MgSn2CdTe4 (P2/m)

This crystal was derived from MgSn2HgTe4 (P2/m) by replacing Hg by Cd.

Method
The geometry is from r2SCAN (VASP, 450 eV cutoff) under symmetry constraints. Values from PBEsol (VASP) and the machine-learned potential PET-MAD-S 1.6 follow a separate relaxation.

Computing times, on virtual CPUs of a shared AMD EPYC server
Method | k-points | One run
r2SCAN (VASP) | 5×8×5 | not given
r2SCAN (GPAW) | 5×8×5 | 5.5 min on 8 CPUs
PBEsol (VASP) | 5×8×5 | not given
OFR2 (VASP) | 5×8×5 | not given
LAK (VASP) | 5×8×5 | not given
HSE06 (VASP) | 3×5×3 | not given
PET-MAD-S 1.6 | n/a | under 1 s on 1 CPU
One run is the wall time to compute the 8-atom cell from scratch, at fixed geometry with those k-points, plus any analysis of its bands, orbitals and charges, which differs between methods.

Structure
data_MgSn2CdTe4
_symmetry_space_group_name_H-M 'P2/m'
_symmetry_Int_Tables_number 10
_cell_length_a 7.582
_cell_length_b 4.396
_cell_length_c 7.631
_cell_angle_alpha 90
_cell_angle_beta 109.72
_cell_angle_gamma 90
loop_
_atom_site_label
_atom_site_fract_x
_atom_site_fract_y
_atom_site_fract_z
Mg1 0 0 0
Sn1 0.5 0.5 0
Sn2 0.5 0 0.5
Te1 0.2338 0 0.7487
Te2 0.2326 0.5 0.2392
Cd1 0 0.5 0.5

Mg has 6 Te at 3.02 Å; Cd has 6 Te at 3.05 to 3.07 Å; Sn has 6 Te at 3.15 to 3.20 Å.

Properties
Property | r2SCAN | PBEsol | PET-MAD-S 1.6
Formation energy (eV/atom) | −0.456 | −0.400 | −0.481
Volume per atom (Å³) | 29.93 | 28.85 | 29.91
Bulk modulus (GPa) | n/a | n/a | 42

It has no band gap in r2SCAN.

Stability
At 0 K, PET-MAD-S 1.6 finds no imaginary vibration in a supercell of 16 atoms.